Relaxed structures: Co2PdNiGe4

The amount of Cu in Co2PdNiGe4 was varied, by putting it in place of one Co atom (6-fold site) in cells of 32 and 16 atoms. In each cell the atoms and the lattice relaxed.

Co2PdNiGe4 (Pm), relaxed in r2SCAN:
{"group": "Pm", "cell": {"a": 5.328, "b": 3.439, "c": 6.022, "beta": 90.43}, "sites": [["Co", "1a", 0.007, 0, 0.7997], ["Co", "1b", 0.9975, 0.5, 0.1943], ["Ge", "1a", 0.1684, 0, 0.4258], ["Ge", "1a", 0.7137, 0, 0.0714], ["Ge", "1b", 0.2942, 0.5, 0.9113], ["Ge", "1b", 0.8206, 0.5, 0.5899], ["Ni", "1a", 0.5029, 0, 0.7037], ["Pd", "1b", 0.4957, 0.5, 0.3037]]}

Cu substituting for Co (6-fold site) in Co2PdNiGe4 (Pm), 12.5% Cu, relaxed in PBEsol:
32
Lattice="-5.4364 0 -5.9583 5.4715 0 -5.9905 5.454 -6.7022 -0.0161" pbc="T T T"
Pd 2.714 -4.96 -10.11
Pd 2.733 -1.782 -10.091
Ge 0.884 -3.363 -9.463
Ge 1.059 0 -9.411
Ge 4.478 -5.02 -8.47
Ge -0.976 -1.682 -8.454
Ge 4.486 -1.678 -8.42
Ni 2.753 -3.39 -7.797
Ni -2.685 0 -7.777
Ni 2.767 0 -7.779
Co 5.526 -3.375 -7.188
Co 0.072 -3.327 -7.172
Cu 0.102 0 -7.059
Ge 1.623 -5.04 -6.5
Ge 7.158 -4.958 -6.491
Ge 1.704 -1.745 -6.475
Ge 3.992 -3.356 -5.552
Ge 3.808 0 -5.587
Ge -1.462 -3.346 -5.536
Ge -1.692 0 -5.515
Co 5.455 -5.161 -4.886
Co 0.001 -1.541 -4.87
Co 5.447 -1.548 -4.852
Co -0.007 -5.154 -4.836
Pd 2.716 -4.92 -4.117
Pd 2.696 -1.742 -4.136
Ge 0.867 -3.339 -3.488
Ge 0.958 0 -3.382
Ge 4.468 -5.025 -2.446
Ni 2.736 -3.312 -1.823
Co 0.019 0 -1.161
Ge 1.605 -1.662 -0.525

Cu substituting for Co (6-fold site) in Co2PdNiGe4 (Pm), 12.5% Cu, relaxed in r2SCAN:
32
Lattice="-5.4324 0 -6.008 5.466 0 -6.0391 5.4492 -6.7525 -0.0156" pbc="T T T"
Pd 2.718 -4.997 -10.207
Pd 2.737 -1.79 -10.186
Ge 0.887 -3.387 -9.534
Ge 1.053 0 -9.481
Ge 4.472 -5.055 -8.55
Ge -0.978 -1.698 -8.534
Ge 4.488 -1.689 -8.501
Ni 2.741 -3.414 -7.839
Ni -2.694 0 -7.821
Ni 2.754 0 -7.822
Co 5.509 -3.402 -7.259
Co 0.06 -3.35 -7.244
Cu 0.092 0 -7.132
Ge 1.614 -5.081 -6.549
Ge 7.143 -4.998 -6.539
Ge 1.694 -1.754 -6.524
Ge -1.452 -3.37 -5.583
Ge 3.997 -3.382 -5.598
Ge -1.683 0 -5.565
Ge 3.813 0 -5.639
Co -0.002 -5.189 -4.867
Co 5.455 -5.194 -4.915
Co 0.006 -1.558 -4.9
Co 5.447 -1.564 -4.883
Pd 2.721 -4.962 -4.163
Pd 2.701 -1.756 -4.184
Ge 0.87 -3.366 -3.511
Ge 0.956 0 -3.409
Ge 4.472 -5.063 -2.478
Ni 2.724 -3.339 -1.816
Co 0.013 0 -1.183
Ge 1.597 -1.671 -0.525

Cu substituting for Co (6-fold site) in Co2PdNiGe4 (Pm), 25% Cu, relaxed in PBEsol:
16
Lattice="-5.5034 3.3537 0.0113 5.5034 3.3537 -0.0113 0.0124 -3.3537 -5.9601" pbc="T T T"
Ge 3.959 0 -5.552
Ge -1.656 0 -5.511
Co -0.007 -1.594 -4.856
Co -0.007 1.594 -4.856
Pd 2.721 1.632 -4.102
Pd -2.783 1.722 -4.09
Ge 0.938 3.354 -3.517
Ge 0.937 0 -3.386
Ge -1.013 1.635 -2.461
Ge 4.49 1.719 -2.472
Ni -2.711 3.354 -1.812
Ni 2.723 3.354 -1.809
Co 0.051 0 -1.16
Cu 0.086 3.354 -1.121
Ge 1.69 1.623 -0.5
Ge 1.69 5.085 -0.5

Cu substituting for Co (6-fold site) in Co2PdNiGe4 (Pm), 25% Cu, relaxed in r2SCAN:
16
Lattice="-5.4915 3.3832 0.0101 5.4915 3.3832 -0.0101 0.011 -3.3832 -6.0117" pbc="T T T"
Ge -1.644 0 -5.561
Ge 3.952 0 -5.606
Co -0.004 -1.623 -4.885
Co -0.004 1.623 -4.885
Pd 2.722 1.65 -4.15
Pd -2.769 1.733 -4.14
Ge 0.941 3.383 -3.53
Ge 0.933 0 -3.42
Ge -1.008 1.648 -2.494
Ge 4.483 1.735 -2.504
Ni -2.717 3.383 -1.812
Ni 2.714 3.383 -1.797
Co 0.038 0 -1.185
Cu 0.079 3.383 -1.143
Ge 1.677 1.632 -0.5
Ge 1.677 5.134 -0.5
